Relaxed structures: FePd2PtNi4

The Fe and Pt atoms of FePd2PtNi4 were arranged in different patterns on the sites that they share. All patterns used one cell of 24 atoms with 6 of these sites, and the atoms and the lattice relaxed.

FePd2PtNi4 (P2/m), spin-polarized, relaxed in PBEsol (doubtful: it relaxed to a cell whose proportions differ from the given one's by over 8%):
{"group": "P2/m", "cell": {"a": 5.148, "b": 7.439, "c": 8.021, "beta": 106.13}, "sites": [["Fe", "1c", 0, 0, 0.5], ["Fe", "2n", 0.3324, 0.5, 0.1646], ["Ni", "1g", 0.5, 0, 0.5], ["Ni", "1h", 0.5, 0.5, 0.5], ["Ni", "2j", 0.5, 0.2619, 0], ["Ni", "2m", 0.1588, 0, 0.8289], ["Ni", "2n", 0.177, 0.5, 0.8383], ["Ni", "4o", 0.1667, 0.2493, 0.3331], ["Pd", "2i", 0, 0.2597, 0], ["Pd", "4o", 0.333, 0.2501, 0.6663], ["Pt", "1f", 0, 0.5, 0.5], ["Pt", "2m", 0.3355, 0, 0.1652]]}

FePd2PtNi4 (Pm), spin-polarized, relaxed in PBEsol (doubtful: it relaxed to a cell whose proportions differ from the given one's by over 8%):
{"group": "Pm", "cell": {"a": 5.151, "b": 7.416, "c": 8.049, "beta": 106.43}, "sites": [["Fe", "1a", 0.0031, 0, 0.9994], ["Fe", "1b", 0.0018, 0.5, 0.0006], ["Fe", "1b", 0.6615, 0.5, 0.333], ["Ni", "1a", 0.1533, 0, 0.3237], ["Ni", "1a", 0.5, 0, 0.0009], ["Ni", "1a", 0.8447, 0, 0.6734], ["Ni", "1b", 0.1548, 0.5, 0.3255], ["Ni", "1b", 0.5085, 0.5, 0.0058], ["Ni", "1b", 0.8379, 0.5, 0.6708], ["Ni", "2c", 0.1711, 0.2493, 0.8367], ["Ni", "2c", 0.4979, 0.2563, 0.4969], ["Ni", "2c", 0.8307, 0.2558, 0.1663], ["Pd", "2c", 0.3246, 0.2552, 0.1631], ["Pd", "2c", 0.6824, 0.25, 0.8408], ["Pd", "2c", 0.993, 0.2548, 0.4968], ["Pt", "1a", 0.3394, 0, 0.6652], ["Pt", "1a", 0.6591, 0, 0.3338], ["Pt", "1b", 0.3365, 0.5, 0.667]]}
